Relaxed structures: TiSnS4

One point defect at a time was put into TiSnS4: Ti vacancy (site 2 of 2); Sn vacancy (site 1 of 2); S interstitial. The perfect cell has 36 atoms. Its lattice was held, and the atoms relaxed.

TiSnS4 (P3m1), relaxed in r2SCAN+D3(BJ) (VASP):
{"group": "P3m1", "cell": {"a": 3.544, "c": 23.47}, "sites": [["S", "1a", 0, 0, 0.0018], ["S", "1a", 0, 0, 0.2433], ["S", "1a", 0, 0, 0.502], ["S", "1a", 0, 0, 0.7599], ["S", "1b", "1/3", "2/3", 0.1168], ["S", "1b", "1/3", "2/3", 0.63], ["S", "1c", "2/3", "1/3", 0.3712], ["S", "1c", "2/3", "1/3", 0.8748], ["Sn", "1b", "1/3", "2/3", 0.3073], ["Sn", "1c", "2/3", "1/3", 0.5661], ["Ti", "1b", "1/3", "2/3", 0.8174], ["Ti", "1c", "2/3", "1/3", 0.0594]]}

TiSnS4 (P3m1), relaxed in rev-vdW-DF2 (VASP):
{"group": "P3m1", "cell": {"a": 3.551, "c": 23.352}, "sites": [["S", "1a", 0, 0, 0.2405], ["S", "1a", 0, 0, 0.4997], ["S", "1a", 0, 0, 0.7584], ["S", "1a", 0, 0, 0.9987], ["S", "1b", "1/3", "2/3", 0.3688], ["S", "1b", "1/3", "2/3", 0.8825], ["S", "1c", "2/3", "1/3", 0.1243], ["S", "1c", "2/3", "1/3", 0.6274], ["Sn", "1b", "1/3", "2/3", 0.6928], ["Sn", "1c", "2/3", "1/3", 0.4342], ["Ti", "1b", "1/3", "2/3", 0.1822], ["Ti", "1c", "2/3", "1/3", 0.9405]]}

A neutral Ti vacancy (site 2 of 2) in TiSnS4 (P3m1), 36-atom cell, relaxed in r2SCAN+D3(BJ) (VASP):
35
Lattice="5.3154 -3.0688 0 0 -6.1377 0 0 0 -23.4698" pbc="T T T"
S 5.121 -3.232 -23.46
S 3.351 -6.296 -23.438
S 1.576 -3.232 -23.441
Ti 1.582 -5.277 -22.119
Ti 5.127 -5.277 -22.1
Ti 3.355 -2.211 -22.067
S 5.126 -7.323 -20.75
S 1.58 -1.179 -20.75
S 3.354 -4.251 -20.748
S 3.558 -6.161 -17.771
S 1.785 -3.092 -17.772
S 0.014 -0.023 -17.771
Sn 0.017 -4.112 -16.27
Sn 3.56 -4.112 -16.271
Sn 1.789 -1.044 -16.271
S 1.793 -5.131 -14.77
S 0.021 -2.062 -14.77
S 3.564 -2.063 -14.77
S 0.135 -6.021 -11.716
S 3.684 -6.036 -11.717
S 1.92 -2.959 -11.704
Sn 3.692 -8.068 -10.196
Sn 1.914 -5.006 -10.215
Sn 0.143 -1.935 -10.223
S 1.911 -7.031 -8.715
S 0.145 -3.974 -8.698
S 3.706 -3.995 -8.716
S 2.357 -2.768 -5.97
S 0.334 -5.694 -5.178
S 4.617 -5.726 -4.997
Ti 3.488 -3.679 -4.285
Ti 1.353 -1.478 -4.29
S 1.549 -5.292 -3.554
S 4.837 -5.321 -2.983
S 2.99 -2.156 -2.735

A neutral Ti vacancy (site 2 of 2) in TiSnS4 (P3m1), 36-atom cell, relaxed in rev-vdW-DF2 (VASP):
35
Lattice="5.3267 -3.0754 0 0 -6.1508 0 0 0 -23.3519" pbc="T T T"
S 3.43 -6.325 -23.338
S 1.647 -3.249 -23.339
Ti 1.703 -5.289 -22.029
Ti 5.256 -5.28 -22.009
Ti 3.485 -2.215 -21.921
S 5.21 -7.341 -20.629
S 3.428 -4.271 -20.631
S 1.648 -1.185 -20.635
S 3.598 -6.186 -17.716
S 1.821 -3.111 -17.716
S 0.046 -0.035 -17.716
Sn 0.049 -4.133 -16.186
Sn 3.6 -4.133 -16.187
Sn 1.825 -1.058 -16.187
S 3.604 -8.229 -14.658
S 1.829 -5.153 -14.658
S 0.054 -2.077 -14.657
S 0.147 -6.024 -11.674
S 3.705 -6.037 -11.677
S 1.936 -2.953 -11.66
Sn 3.713 -8.072 -10.126
Sn 1.932 -5.005 -10.146
Sn 0.155 -1.927 -10.15
S 1.929 -7.028 -8.617
S 0.155 -3.972 -8.601
S 3.727 -3.992 -8.615
S 2.221 -2.794 -5.951
S 0.168 -5.673 -5.137
S 4.473 -5.687 -5.11
Ti 1.209 -1.464 -4.293
Ti 3.353 -3.676 -4.244
S 1.43 -5.304 -3.506
S 4.71 -5.415 -3.049
S 2.839 -2.137 -2.705
S 5.192 -3.243 -0.011

A neutral Sn vacancy (site 1 of 2) in TiSnS4 (P3m1), 36-atom cell, spin-polarized, relaxed in rev-vdW-DF2 (VASP) (doubtful):
{"group": "P31m", "cell": {"a": 6.151, "c": 23.352}, "sites": [["S", "1a", 0, 0, 0.1205], ["S", "1a", 0, 0, 0.6292], ["S", "2b", "1/3", "2/3", 0.1214], ["S", "2b", "1/3", "2/3", 0.6291], ["S", "3c", 0, 0.3201, 0.2391], ["S", "3c", 0, 0.3333, 0.7612], ["S", "3c", 0, 0.3334, 0.4978], ["S", "3c", 0, 0.334, 0.0049], ["S", "3c", 0, 0.6666, 0.8775], ["S", "3c", 0, 0.6774, 0.3686], ["Sn", "2b", "1/3", "2/3", 0.304], ["Sn", "3c", 0, 0.6667, 0.5633], ["Ti", "1a", 0, 0, 0.8193], ["Ti", "2b", "1/3", "2/3", 0.8192], ["Ti", "3c", 0, 0.6671, 0.0632]]}

A neutral S interstitial in TiSnS4 (P3m1), 36-atom cell, relaxed in r2SCAN+D3(BJ) (VASP):
37
Lattice="5.3154 -3.0688 0 0 -6.1377 0 0 0 -23.4698" pbc="T T T"
S 0.063 -6.132 -23.343
S 3.604 -6.133 -23.341
S 1.832 -3.068 -23.343
Ti 3.604 -8.181 -21.997
Ti 1.832 -5.113 -21.991
Ti 0.06 -2.044 -21.997
S 1.829 -7.157 -20.652
S 0.057 -4.086 -20.651
S 3.602 -4.086 -20.652
S 5.263 -9.142 -17.76
S 3.491 -6.073 -17.76
S 1.719 -3.004 -17.76
Sn 1.716 -7.094 -16.261
Sn 5.26 -7.094 -16.261
Sn 3.488 -4.026 -16.261
S 3.484 -8.115 -14.763
S 1.712 -5.047 -14.763
S 5.256 -5.047 -14.763
S 5.152 -9.089 -11.798
S 3.388 -6.022 -11.792
S 1.612 -2.946 -11.798
Sn 3.38 -8.065 -10.293
Sn 1.611 -4.996 -10.307
Sn 5.154 -4.993 -10.293
S 1.601 -7.038 -8.799
S 5.165 -7.047 -8.801
S 3.374 -3.966 -8.799
S 3.323 -7.134 -5.928
S 4.345 -5.37 -5.928
S 0.279 -6.16 -5.426
S 1.978 -3.219 -5.426
Ti 5.267 -7.08 -4.429
Ti 3.711 -4.012 -3.968
Ti 1.833 -1.127 -3.967
S 1.996 -5.191 -2.872
S 3.772 -8.134 -2.768
S 0.117 -2.189 -2.767

A neutral S interstitial in TiSnS4 (P3m1), 36-atom cell, relaxed in rev-vdW-DF2 (VASP):
37
Lattice="5.3267 -3.0754 0 0 -6.1508 0 0 0 -23.3519" pbc="T T T"
S 3.617 -6.151 -23.236
S 0.07 -6.148 -23.236
S 1.841 -3.08 -23.237
Ti 3.565 -8.176 -21.885
Ti 1.789 -5.1 -21.865
Ti 0.014 -2.025 -21.886
S 1.836 -7.174 -20.529
S 0.059 -4.096 -20.526
S 3.613 -4.096 -20.529
S 5.279 -9.165 -17.713
S 3.503 -6.089 -17.713
S 1.728 -3.014 -17.713
Sn 1.724 -7.113 -16.186
Sn 5.275 -7.113 -16.186
Sn 3.5 -4.038 -16.186
S 3.494 -8.135 -14.66
S 1.719 -5.06 -14.659
S 5.27 -5.06 -14.661
S 5.159 -9.112 -11.781
S 3.395 -6.038 -11.775
S 1.613 -2.953 -11.781
Sn 1.612 -5.008 -10.265
Sn 3.384 -8.084 -10.245
Sn 5.162 -5.006 -10.245
S 1.6 -7.052 -8.725
S 5.177 -7.066 -8.729
S 3.375 -3.976 -8.726
S 3.33 -7.161 -5.908
S 4.368 -5.368 -5.909
S 0.295 -6.169 -5.401
S 1.99 -3.234 -5.401
Ti 5.274 -7.087 -4.403
Ti 3.735 -4.02 -3.933
Ti 1.848 -1.137 -3.931
S 2.017 -5.207 -2.841
S 3.795 -8.15 -2.73
S 0.128 -2.2 -2.73
